Relaxed structures: Pd3In

In Pd3In, a fraction x of the In atoms was replaced by Cd. Every composition used one cell of 12 atoms with 3 of these sites, and the atoms and the lattice relaxed.

Pd3In (R-3m), relaxed in r2SCAN (our DFT code):
{"group": "R-3m", "cell": {"a": 5.655, "c": 6.928}, "sites": [["In", "3a", 0, 0, 0], ["Pd", "9e", 0, 0.5, 0]]}

Pd3In (started in R-3m), relaxed in PBEsol (our DFT code):
{"group": "Pm-3m", "cell": {"a": 3.97}, "sites": [["In", "1a", 0, 0, 0], ["Pd", "3c", 0, 0.5, 0.5]]}

Pd3In (started in R-3m), relaxed in LDA (VASP):
{"group": "Pm-3m", "cell": {"a": 3.937}, "sites": [["In", "1a", 0, 0, 0], ["Pd", "3c", 0, 0.5, 0.5]]}

Pd3In (started in R-3m), relaxed in optPBE-vdW (VASP):
{"group": "Pm-3m", "cell": {"a": 4.054}, "sites": [["In", "1a", 0, 0, 0], ["Pd", "3c", 0, 0.5, 0.5]]}

Pd3In (R-3m), relaxed in HSE12 (our DFT code):
{"group": "R-3m", "cell": {"a": 5.659, "c": 6.928}, "sites": [["In", "3a", 0, 0, 0], ["Pd", "9e", 0, 0.5, 0]]}

Pd3In (started in R-3m), relaxed in HSE06 (our DFT code):
{"group": "Pm-3m", "cell": {"a": 4.004}, "sites": [["In", "1a", 0, 0, 0], ["Pd", "3c", 0, 0.5, 0.5]]}

Pd9CdIn2 (P-3m1), relaxed in PBEsol (our DFT code):
{"group": "P-3m1", "cell": {"a": 5.608, "c": 6.869}, "sites": [["Cd", "1a", 0, 0, 0], ["In", "2d", "1/3", "2/3", 0.6688], ["Pd", "3e", 0, 0.5, 0], ["Pd", "6i", 0.1671, 0.3342, 0.3345]]}

Pd9CdIn2 (P-3m1), relaxed in LDA (VASP):
{"group": "P-3m1", "cell": {"a": 5.563, "c": 6.815}, "sites": [["Cd", "1a", 0, 0, 0], ["In", "2d", "1/3", "2/3", 0.6688], ["Pd", "3e", 0, 0.5, 0], ["Pd", "6i", 0.1671, 0.3342, 0.3346]]}

Pd9CdIn2 (P-3m1), relaxed in optPBE-vdW (VASP):
{"group": "P-3m1", "cell": {"a": 5.73, "c": 7.018}, "sites": [["Cd", "1a", 0, 0, 0], ["In", "2d", "1/3", "2/3", 0.6695], ["Pd", "3e", 0, 0.5, 0], ["Pd", "6i", 0.1673, 0.3346, 0.3351]]}

Pd9CdIn2 (P-3m1), relaxed in HSE12 (our DFT code):
{"group": "P-3m1", "cell": {"a": 5.663, "c": 6.917}, "sites": [["Cd", "1a", 0, 0, 0], ["In", "2d", "1/3", "2/3", 0.6693], ["Pd", "3e", 0, 0.5, 0], ["Pd", "6i", 0.1674, 0.3348, 0.3354]]}

Pd9CdIn2 (P-3m1), relaxed in HSE06 (our DFT code):
{"group": "P-3m1", "cell": {"a": 5.664, "c": 6.925}, "sites": [["Cd", "1a", 0, 0, 0], ["In", "2d", "1/3", "2/3", 0.6693], ["Pd", "3e", 0, 0.5, 0], ["Pd", "6i", 0.1674, 0.3347, 0.3353]]}

Pd9Cd2In (P-3m1), relaxed in PBEsol (our DFT code):
{"group": "P-3m1", "cell": {"a": 5.601, "c": 6.855}, "sites": [["Cd", "2d", "1/3", "2/3", 0.1651], ["In", "1b", 0, 0, 0.5], ["Pd", "3f", 0, 0.5, 0.5], ["Pd", "6i", 0.1663, 0.3326, 0.8323]]}

Pd9Cd2In (P-3m1), relaxed in optPBE-vdW (VASP):
{"group": "P-3m1", "cell": {"a": 5.727, "c": 7.007}, "sites": [["Cd", "2d", "1/3", "2/3", 0.1644], ["In", "1b", 0, 0, 0.5], ["Pd", "3f", 0, 0.5, 0.5], ["Pd", "6i", 0.1661, 0.3321, 0.8318]]}

Pd9Cd2In (P-3m1), relaxed in HSE12 (our DFT code):
{"group": "P-3m1", "cell": {"a": 5.658, "c": 6.922}, "sites": [["Cd", "2d", "1/3", "2/3", 0.1642], ["In", "1b", 0, 0, 0.5], ["Pd", "3f", 0, 0.5, 0.5], ["Pd", "6i", 0.1658, 0.3316, 0.8314]]}

Pd3Cd (R-3m), relaxed in r2SCAN (our DFT code):
{"group": "R-3m", "cell": {"a": 5.641, "c": 6.903}, "sites": [["Cd", "3a", 0, 0, 0], ["Pd", "9e", 0, 0.5, 0]]}

Pd3Cd (R-3m), relaxed in PBEsol (our DFT code):
{"group": "R-3m", "cell": {"a": 5.593, "c": 6.843}, "sites": [["Cd", "3a", 0, 0, 0], ["Pd", "9e", 0, 0.5, 0]]}

Pd3Cd (R-3m), relaxed in LDA (VASP):
{"group": "R-3m", "cell": {"a": 5.55, "c": 6.789}, "sites": [["Cd", "3a", 0, 0, 0], ["Pd", "9e", 0, 0.5, 0]]}

Pd3Cd (R-3m), relaxed in optPBE-vdW (VASP):
{"group": "R-3m", "cell": {"a": 5.723, "c": 7.0}, "sites": [["Cd", "3a", 0, 0, 0], ["Pd", "9e", 0, 0.5, 0]]}

Pd3Cd (R-3m), relaxed in HSE06 (our DFT code):
{"group": "R-3m", "cell": {"a": 5.65, "c": 6.934}, "sites": [["Cd", "3a", 0, 0, 0], ["Pd", "9e", 0, 0.5, 0]]}
